Computed properties of FeCo2Si (P4/mmm)

FeCo2Si was derived from FeCo2Ga (P4/mmm) by replacing Ga by Si.

How was it computed?
We optimised the atoms and lattice with plane-wave PBEsol in VASP, keeping the symmetry. For comparison we relaxed it with the machine-learned potential SevenNet-0.

Computing times, on virtual CPUs of a shared Intel Xeon server
Method | k-points | One run
PBEsol (VASP) | 10×10×14 | not given
OFR2 (VASP) | 10×10×14 | not given
r2SCAN (VASP) | 10×10×14 | not given
RPA@PBEsol (VASP) | n/a | not given
SevenNet-0 | n/a | under 1 s on 1 CPU
PBEsol+DMFT (w2dynamics) | 22×18×18 | 12 min on 8 CPUs
One run is the wall time to compute the 4-atom cell from scratch, at fixed geometry with those k-points, plus any analysis of its bands, orbitals and charges, which differs between methods. The RPA's time for a cell covers about twenty starts of its program, on the primitive cell and several k-meshes, which count as one run. DMFT's k-points and times are for primitive cells, which can have fewer atoms, and one run covers its bands and all the iterations of its loop.

The anisotropy is the energy with the spins across an axis, as a mean over such directions, less that with them along it. Here that axis is the crystal's main axis of symmetry. It is the spin-orbit part alone, with no dipolar or shape energy, for a perfectly ordered crystal at 0 K, from the magnetic force theorem on a finer k-mesh than the one listed (in the first method, 17×17×23). In tests on 17 metals, PBEsol gave the measured sign for 16, but came within a factor of two for only 10. Bulk FeCo2Si was computed with parallel spins. At its relaxed geometry under PBEsol, one antiparallel start ends about 55 meV per magnetic atom higher, and no other order was tried.

Where are the atoms?
The crystal is tetragonal (P4/mmm). Its primitive cell in POSCAR format:
FeCo2Si
1.0
3.8781 0 0
0 3.8781 0
0 0 2.8458
Fe Co Si
1 2 1
Direct
0 0 0
0 0.5 0.5
0.5 0 0.5
0.5 0.5 0

What does the calculation predict?
Property | PBEsol | SevenNet-0
Formation energy (eV/atom) | −0.358 | −0.332
Spin moment per atom (μB) | 1.29 | n/a
Volume per atom (Å³) | 10.70 | 10.83
Magnetocrystalline anisotropy (positive for an easy axis), in meV/atom | −0.035 | n/a

It has no band gap in PBEsol, and the states at the Fermi level are mainly Co d and Fe d. LDA in the program GPAW has no result, as it relaxes the crystal to another structure. Dynamical mean-field theory (PBEsol+DMFT in w2dynamics; U = 7.3 eV and J = 0.88 eV on Co d; U = 6.6 eV and J = 0.82 eV on Fe d) describes the paramagnet at 600 K. Such results depend on U and J. The paramagnet is a bad metal, in which d electrons of Fe scatter too strongly to form quasiparticles, so it has no mass enhancement. It has unscreened d moments of up to 2.4 μB.

What has been measured?
A sample of this composition has been made, with a cell that fits Fm-3m (Balke et al., 2006).

What is known of its stability?
At 0 K, PBEsol finds no imaginary vibration at the zone centre. The RPA's numerical error is about 5 meV per atom in a crystal with a clear gap and 15 in one without (40 in a magnetic metal), or at times three times that, so it doesn't resolve smaller differences. Its formation energies count from magnetic elements whose own energies can be 0.1 to 0.2 eV per atom off. In RPA@PBEsol (VASP), at the PBEsol geometry and so with some strain energy, this crystal's formation energy from the elements is −0.258 eV/atom.